Relaxed structures: WMoS4

One point defect at a time was put into WMoS4: S-on-W antisite; H interstitial. The perfect cell has 24 atoms. Its lattice was held, and the atoms relaxed.

WMoS4 (P-6m2), relaxed in LDA (SIESTA):
{"group": "P-6m2", "cell": {"a": 3.129, "c": 11.933}, "sites": [["Mo", "1c", "1/3", "2/3", 0], ["S", "2g", 0, 0, 0.131], ["S", "2h", "1/3", "2/3", 0.3685], ["W", "1b", 0, 0, 0.5]]}

A neutral S-on-W antisite in WMoS4 (P-6m2), 24-atom cell, relaxed in r2SCAN+D3(BJ) (our DFT code):
{"group": "Amm2", "cell": {"a": 12.378, "b": 6.336, "c": 10.974}, "sites": [["Mo", "2b", 0.5, 0, 0.3301], ["Mo", "2b", 0.5, 0, 0.8301], ["Mo", "4e", 0.5, 0.2498, 0.0803], ["S", "2a", 0, 0, 0.0661], ["S", "4c", 0.1251, 0, 0.3306], ["S", "4c", 0.1252, 0, 0.8287], ["S", "4c", 0.3744, 0, 0.4971], ["S", "4c", 0.3745, 0, 0.9968], ["S", "8f", 0.1264, 0.242, 0.5799], ["S", "8f", 0.3743, 0.25, 0.2469], ["W", "2a", 0, 0, 0.4966], ["W", "4d", 0, 0.2393, 0.7478]]}

A neutral S-on-W antisite in WMoS4 (P-6m2), 24-atom cell, relaxed in rVV10 (our DFT code):
{"group": "Amm2", "cell": {"a": 12.453, "b": 6.429, "c": 11.135}, "sites": [["Mo", "2b", 0.5, 0, 0.1699], ["Mo", "2b", 0.5, 0, 0.6698], ["Mo", "4e", 0.5, 0.2498, 0.9196], ["S", "2a", 0, 0, 0.9334], ["S", "4c", 0.1263, 0, 0.6699], ["S", "4c", 0.1264, 0, 0.1712], ["S", "4c", 0.3734, 0, 0.5029], ["S", "4c", 0.3734, 0, 0.0031], ["S", "8f", 0.1282, 0.2402, 0.42], ["S", "8f", 0.3732, 0.25, 0.7531], ["W", "2a", 0, 0, 0.5041], ["W", "4d", 0, 0.2384, 0.2523]]}

A neutral S-on-W antisite in WMoS4 (P-6m2), 24-atom cell, relaxed in LDA (SIESTA):
{"group": "Amm2", "cell": {"a": 11.933, "b": 6.258, "c": 10.839}, "sites": [["Mo", "2a", 0, 0, 0.33], ["Mo", "2a", 0, 0, 0.83], ["Mo", "4d", 0, 0.2499, 0.0804], ["S", "2b", 0.5, 0, 0.0627], ["S", "4c", 0.1307, 0, 0.9967], ["S", "4c", 0.131, 0, 0.4971], ["S", "4c", 0.3693, 0, 0.3295], ["S", "4c", 0.3702, 0, 0.8319], ["S", "8f", 0.1313, 0.2498, 0.7468], ["S", "8f", 0.3678, 0.2411, 0.58], ["W", "2b", 0.5, 0, 0.4951], ["W", "4e", 0.5, 0.2396, 0.7485]]}

A neutral H interstitial in WMoS4 (P-6m2), 24-atom cell, relaxed in r2SCAN+D3(BJ) (our DFT code):
{"group": "P-6m2", "cell": {"a": 6.336, "c": 12.378}, "sites": [["H", "1d", "1/3", "2/3", 0.5], ["Mo", "1f", "2/3", "1/3", 0.5], ["Mo", "3k", 0.1604, 0.3208, 0.5], ["S", "2g", 0, 0, 0.37], ["S", "2i", "2/3", "1/3", 0.1262], ["S", "6n", 0.1667, 0.3333, 0.1261], ["S", "6n", 0.5016, 0.0032, 0.3735], ["W", "1a", 0, 0, 0], ["W", "3j", 0.5001, 0.0002, 0]]}

A neutral H interstitial in WMoS4 (P-6m2), 24-atom cell, relaxed in rVV10 (our DFT code):
{"group": "P-6m2", "cell": {"a": 6.429, "c": 12.453}, "sites": [["H", "1d", "1/3", "2/3", 0.5], ["Mo", "1f", "2/3", "1/3", 0.5], ["Mo", "3k", 0.1604, 0.3208, 0.5], ["S", "2g", 0, 0, 0.3688], ["S", "2i", "2/3", "1/3", 0.1274], ["S", "6n", 0.1667, 0.3333, 0.1273], ["S", "6n", 0.5018, 0.0036, 0.3721], ["W", "1a", 0, 0, 0], ["W", "3j", 0.5001, 0.0002, 0]]}

A neutral H interstitial in WMoS4 (P-6m2), 24-atom cell, relaxed in LDA (SIESTA):
{"group": "P-6m2", "cell": {"a": 6.258, "c": 11.933}, "sites": [["H", "1d", "1/3", "2/3", 0.5], ["Mo", "1f", "2/3", "1/3", 0.5], ["Mo", "3k", 0.16, 0.32, 0.5], ["S", "2g", 0, 0, 0.3633], ["S", "2i", "2/3", "1/3", 0.1317], ["S", "6n", 0.1667, 0.3333, 0.1316], ["S", "6n", 0.5014, 0.0027, 0.3679], ["W", "1a", 0, 0, 0], ["W", "3j", 0.5001, 0.0003, 0]]}
